Relaxed structures: KCdCO3F

One point defect at a time was put into KCdCO3F: O vacancy; F vacancy; Cd vacancy. The perfect cell has 42 atoms. Its lattice was held, and the atoms relaxed.

KCdCO3F (P-6c2), relaxed in r2SCAN:
{"group": "P-6c2", "cell": {"a": 5.124, "c": 8.9}, "sites": [["C", "2d", "1/3", "2/3", 0.25], ["Cd", "2f", "2/3", "1/3", 0.25], ["F", "2e", "2/3", "1/3", 0], ["K", "2a", 0, 0, 0], ["O", "6k", 0.1307, 0.3858, 0.75]]}

KCdCO3F (P-6c2), relaxed in PBEsol:
{"group": "P-6c2", "cell": {"a": 5.13, "c": 8.912}, "sites": [["C", "2d", "1/3", "2/3", 0.25], ["Cd", "2f", "2/3", "1/3", 0.25], ["F", "2e", "2/3", "1/3", 0], ["K", "2a", 0, 0, 0], ["O", "6k", 0.126, 0.3867, 0.75]]}

KCdCO3F (P-6c2), relaxed in r2SCAN+rVV10:
{"group": "P-6c2", "cell": {"a": 5.086, "c": 8.849}, "sites": [["C", "2f", "2/3", "1/3", 0.25], ["Cd", "2d", "1/3", "2/3", 0.25], ["F", "2c", "1/3", "2/3", 0], ["K", "2a", 0, 0, 0], ["O", "6k", 0.3826, 0.1328, 0.25]]}

A neutral O vacancy in KCdCO3F (P-6c2), 42-atom cell, relaxed in r2SCAN:
41
Lattice="0 8.8756 0 -7.6865 4.4378 0 0 0 8.9001" pbc="T T T"
F -0.044 3.033 0.01
K -5.123 8.889 0.022
O -1.354 1.09 2.225
O -2.903 2.697 2.225
Cd -0.153 2.989 2.225
Cd -5.234 3.214 2.225
O -0.863 5.105 2.225
C -5.042 5.509 2.225
O -3.763 5.616 2.225
O -5.753 6.563 2.225
O -0.212 7.233 2.225
Cd -2.47 7.425 2.225
O -3.511 9.42 2.225
O -6.37 10.053 2.225
C -2.602 10.326 2.225
C -7.598 10.412 2.225
F -0.044 3.033 4.441
K -5.123 8.889 4.428
K -7.68 4.477 4.499
K -2.574 4.454 4.462
F -2.46 7.441 4.46
F -5.163 11.766 4.472
C -2.553 1.494 6.675
O -2.262 2.748 6.675
Cd -0.021 3.014 6.675
O -4.237 5.016 6.675
O -6.378 5.638 6.675
O -1.235 5.566 6.675
C -5.127 5.944 6.675
C -0.003 5.938 6.675
O -4.771 7.18 6.675
Cd -2.536 7.426 6.675
O -6.752 9.493 6.675
O -1.61 9.494 6.675
O -3.78 9.991 6.675
O -7.394 11.627 6.675
Cd -5.126 11.81 6.675
K -7.68 4.477 8.851
K -2.574 4.454 8.888
F -2.46 7.441 8.891
F -5.163 11.766 8.878

A neutral O vacancy in KCdCO3F (P-6c2), 42-atom cell, relaxed in PBEsol:
41
Lattice="0 8.8848 0 -7.6945 4.4424 0 0 0 8.9117" pbc="T T T"
F -0.008 3.016 0.014
K -5.13 8.954 0.012
O -1.355 1.116 2.228
O -2.941 2.699 2.228
Cd -0.114 2.953 2.228
Cd -5.256 3.258 2.228
O -0.807 5.052 2.228
C -5.01 5.508 2.228
O -3.728 5.599 2.228
O -5.717 6.562 2.228
O -0.278 7.223 2.228
Cd -2.507 7.435 2.228
O -3.508 9.414 2.228
O -6.349 10.135 2.228
C -2.614 10.343 2.228
C -7.601 10.421 2.228
F -0.008 3.016 4.442
K -5.13 8.954 4.443
K -2.549 4.441 4.465
F -2.481 7.446 4.468
K -0.035 8.892 4.523
F -5.186 11.801 4.484
C -2.557 1.498 6.684
O -2.21 2.743 6.684
Cd -5.14 2.974 6.684
O -4.237 5.026 6.684
O -6.389 5.636 6.684
O -1.255 5.597 6.684
C -0.012 5.942 6.684
C -5.135 5.951 6.684
O -4.787 7.194 6.684
Cd -7.689 7.445 6.684
Cd -2.569 7.415 6.684
O -6.786 9.477 6.684
O -1.651 9.464 6.684
O -3.804 10.059 6.684
O -7.38 11.632 6.684
K -0.035 8.892 8.845
K -2.549 4.441 8.902
F -2.481 7.446 8.9
F -5.186 11.801 8.884

A neutral O vacancy in KCdCO3F (P-6c2), 42-atom cell, relaxed in r2SCAN+rVV10:
41
Lattice="0 8.8089 0 -7.6288 4.4045 0 0 0 8.849" pbc="T T T"
F -0.055 3.019 0.008
K -5.087 8.794 0.028
O -1.342 1.063 2.212
O -2.863 2.695 2.212
Cd -0.171 2.987 2.212
Cd -5.195 3.178 2.212
O -0.9 5.095 2.212
C -5.02 5.477 2.212
O -3.741 5.575 2.212
O -5.718 6.539 2.212
O -0.175 7.198 2.212
Cd -2.441 7.375 2.212
O -3.507 9.362 2.212
O -6.333 9.933 2.212
C -7.545 10.334 2.212
C -2.584 10.251 2.212
F -0.055 3.019 4.417
K -2.564 4.427 4.437
F -2.429 7.391 4.433
K -5.087 8.794 4.397
F -5.116 11.652 4.44
K -7.605 4.457 4.464
C -2.532 1.48 6.637
O -2.279 2.742 6.637
Cd -0.032 2.993 6.637
O -4.192 4.973 6.637
O -1.225 5.503 6.637
O -6.335 5.582 6.637
C -5.086 5.895 6.637
O -4.738 7.133 6.637
Cd -2.505 7.379 6.637
O -6.678 9.429 6.637
O -1.564 9.442 6.637
O -3.747 9.874 6.637
C -7.628 10.298 6.637
O -7.351 11.553 6.637
Cd -5.081 11.704 6.637
K -2.564 4.427 8.836
K -7.605 4.457 8.81
F -2.429 7.391 8.841
F -5.116 11.652 8.834

A neutral F vacancy in KCdCO3F (P-6c2), 42-atom cell, spin-polarized, relaxed in r2SCAN:
{"group": "P321", "cell": {"a": 8.876, "c": 8.9}, "sites": [["C", "6g", 0.0002, 0.6664, 0.7513], ["Cd", "2c", 0, 0, 0.2344], ["Cd", "2d", "1/3", "2/3", 0.253], ["Cd", "2d", "1/3", "2/3", 0.7499], ["F", "1b", 0, 0, 0.5], ["F", "2d", "1/3", "2/3", 0.0018], ["F", "2d", "1/3", "2/3", 0.5016], ["K", "3e", 0, 0.349, 0], ["K", "3f", 0, 0.325, 0.5], ["O", "6g", 0.0411, 0.5465, 0.2536], ["O", "6g", 0.1202, 0.8272, 0.246], ["O", "6g", 0.1612, 0.7861, 0.754]]}

A neutral F vacancy in KCdCO3F (P-6c2), 42-atom cell, spin-polarized, relaxed in PBEsol:
{"group": "P321", "cell": {"a": 8.885, "c": 8.912}, "sites": [["C", "6g", 0.0001, 0.6664, 0.7514], ["Cd", "2c", 0, 0, 0.237], ["Cd", "2d", "1/3", "2/3", 0.2523], ["Cd", "2d", "1/3", "2/3", 0.7497], ["F", "1b", 0, 0, 0.5], ["F", "2d", "1/3", "2/3", 0.0013], ["F", "2d", "1/3", "2/3", 0.5012], ["K", "3e", 0, 0.3491, 0], ["K", "3f", 0, 0.3257, 0.5], ["O", "6g", 0.0443, 0.5485, 0.2526], ["O", "6g", 0.1185, 0.8286, 0.2461], ["O", "6g", 0.1623, 0.7842, 0.7534]]}

A neutral F vacancy in KCdCO3F (P-6c2), 42-atom cell, spin-polarized, relaxed in r2SCAN+rVV10:
{"group": "P321", "cell": {"a": 8.809, "c": 8.849}, "sites": [["C", "6g", 0.0002, 0.3336, 0.2488], ["Cd", "2c", 0, 0, 0.2328], ["Cd", "2d", "1/3", "2/3", 0.2498], ["Cd", "2d", "1/3", "2/3", 0.7466], ["F", "1b", 0, 0, 0.5], ["F", "2d", "1/3", "2/3", 0.498], ["F", "2d", "1/3", "2/3", 0.9978], ["K", "3e", 0, 0.6506, 0], ["K", "3f", 0, 0.6755, 0.5], ["O", "6g", 0.0388, 0.4948, 0.7452], ["O", "6g", 0.1229, 0.2951, 0.7543], ["O", "6g", 0.1616, 0.3726, 0.2453]]}

A neutral Cd vacancy in KCdCO3F (P-6c2), 42-atom cell, spin-polarized, relaxed in r2SCAN:
{"group": "P-6", "cell": {"a": 8.876, "c": 8.9}, "sites": [["C", "3j", 0.0055, 0.6735, 0], ["C", "3k", 0.021, 0.6874, 0.5], ["Cd", "1a", 0, 0, 0], ["Cd", "1b", 0, 0, 0.5], ["Cd", "1c", "1/3", "2/3", 0], ["Cd", "1d", "1/3", "2/3", 0.5], ["Cd", "1e", "2/3", "1/3", 0], ["F", "2g", 0, 0, 0.2539], ["F", "2h", "1/3", "2/3", 0.2547], ["F", "2i", "2/3", "1/3", 0.2368], ["K", "6l", 0.3632, 0.0293, 0.2542], ["O", "3j", 0.0444, 0.5518, 0], ["O", "3j", 0.1266, 0.8337, 0], ["O", "3j", 0.3655, 0.2111, 0], ["O", "3k", 0.0193, 0.5436, 0.5], ["O", "3k", 0.1686, 0.8288, 0.5], ["O", "3k", 0.3032, 0.1859, 0.5]]}

A neutral Cd vacancy in KCdCO3F (P-6c2), 42-atom cell, spin-polarized, relaxed in PBEsol (doubtful):
{"group": "P-6", "cell": {"a": 8.885, "c": 8.912}, "sites": [["C", "3j", 0.0052, 0.6731, 0], ["C", "3k", 0.0225, 0.6876, 0.5], ["Cd", "1a", 0, 0, 0], ["Cd", "1b", 0, 0, 0.5], ["Cd", "1c", "1/3", "2/3", 0], ["Cd", "1d", "1/3", "2/3", 0.5], ["Cd", "1e", "2/3", "1/3", 0], ["F", "2g", 0, 0, 0.2528], ["F", "2h", "1/3", "2/3", 0.2547], ["F", "2i", "2/3", "1/3", 0.2359], ["K", "6l", 0.364, 0.031, 0.2564], ["O", "3j", 0.0474, 0.5536, 0], ["O", "3j", 0.124, 0.8346, 0], ["O", "3j", 0.3694, 0.2133, 0], ["O", "3k", 0.0087, 0.5382, 0.5], ["O", "3k", 0.1756, 0.8227, 0.5], ["O", "3k", 0.292, 0.1816, 0.5]]}

A neutral Cd vacancy in KCdCO3F (P-6c2), 42-atom cell, spin-polarized, relaxed in r2SCAN+rVV10:
{"group": "P-6", "cell": {"a": 8.809, "c": 8.849}, "sites": [["C", "3j", 0, 0.3512, 0], ["C", "3k", 0.0011, 0.3398, 0.5], ["Cd", "1b", 0, 0, 0.5], ["Cd", "1c", "1/3", "2/3", 0], ["Cd", "1d", "1/3", "2/3", 0.5], ["Cd", "1e", "2/3", "1/3", 0], ["Cd", "1f", "2/3", "1/3", 0.5], ["F", "2g", 0, 0, 0.2619], ["F", "2h", "1/3", "2/3", 0.2463], ["F", "2i", "2/3", "1/3", 0.2457], ["K", "6l", 0.3059, 0.3052, 0.2465], ["O", "3j", 0.1473, 0.3575, 0], ["O", "3j", 0.3532, 0.1451, 0], ["O", "3j", 0.4983, 0.0025, 0], ["O", "3k", 0.0378, 0.5004, 0.5], ["O", "3k", 0.125, 0.3034, 0.5], ["O", "3k", 0.375, 0.1597, 0.5]]}
